Computed properties of Ti6HfAl (P-3m1)

This crystal was modelled from Ti3Al (P63/mmc) by making a 2 + 2 superlattice of Al and Hf (0001) planes.

VASP relaxed the cell in r2SCAN, with PBE PAW potentials (Al, Ti_sv, Hf_pv), a 450 eV cutoff, Gaussian smearing of 0.1 eV. That geometry also served for the hybrid HSE06 (VASP). A copy was also relaxed with PBEsol (VASP).

Computing times, on virtual CPUs of a shared Intel Xeon server
Method | k-points | One run
r2SCAN (VASP) | 6×6×3 | 3.5 min on 4 CPUs
PBEsol (VASP) | 6×6×3 | 2.6 min on 2 CPUs
HSE06 (VASP) | 6×6×4 | 78 min on 16 CPUs
One run is the wall time to compute the 16-atom cell from scratch, at fixed geometry with those k-points, plus any analysis of its bands, orbitals and charges, which differs between methods. HSE06 (VASP) takes its exact exchange from every second k-point along each axis.

HSE06 tends to make a metal's bands too wide and its moments too large, so a GGA is often nearer to measurement. The density of states is a broadened average over interpolated bands, and can be 20% or more from the value at the Fermi level itself.

Property | Method and value
Formation energy (eV/atom) | r2SCAN gives −0.115, PBEsol gives −0.107
Volume per atom (Å³) | r2SCAN gives 17.63, PBEsol gives 17.05
Density of states within 0.4 eV of E_F (states/eV per atom) | r2SCAN gives 1.02, HSE06 gives 0.60, PBEsol gives 1.16

It has no band gap in r2SCAN, and the states at the Fermi level are mainly Ti d. It has none in HSE06 either.

At 0 K, the machine-learned potential PET-OMAD-S finds no imaginary vibration in a supercell of 64 atoms.

The crystal is trigonal (P-3m1). Its primitive cell in POSCAR format:
Ti6HfAl
1.0
5.8899 0 0
-2.9449 5.1008 0
0 0 9.3913
Hf Al Ti
2 2 12
Direct
0.6667 0.3333 0.1366
0.3333 0.6667 0.3634
0.6667 0.3333 0.6284
0.3333 0.6667 0.8716
0.6738 0.8369 0.1163
0.6599 0.8299 0.6269
0.3262 0.1631 0.3837
0.3401 0.1701 0.8731
0.8369 0.6738 0.3837
0.8299 0.6599 0.8731
0.1631 0.3262 0.1163
0.1701 0.3401 0.6269
0.1631 0.8369 0.1163
0.1701 0.8299 0.6269
0.8369 0.1631 0.3837
0.8299 0.1701 0.8731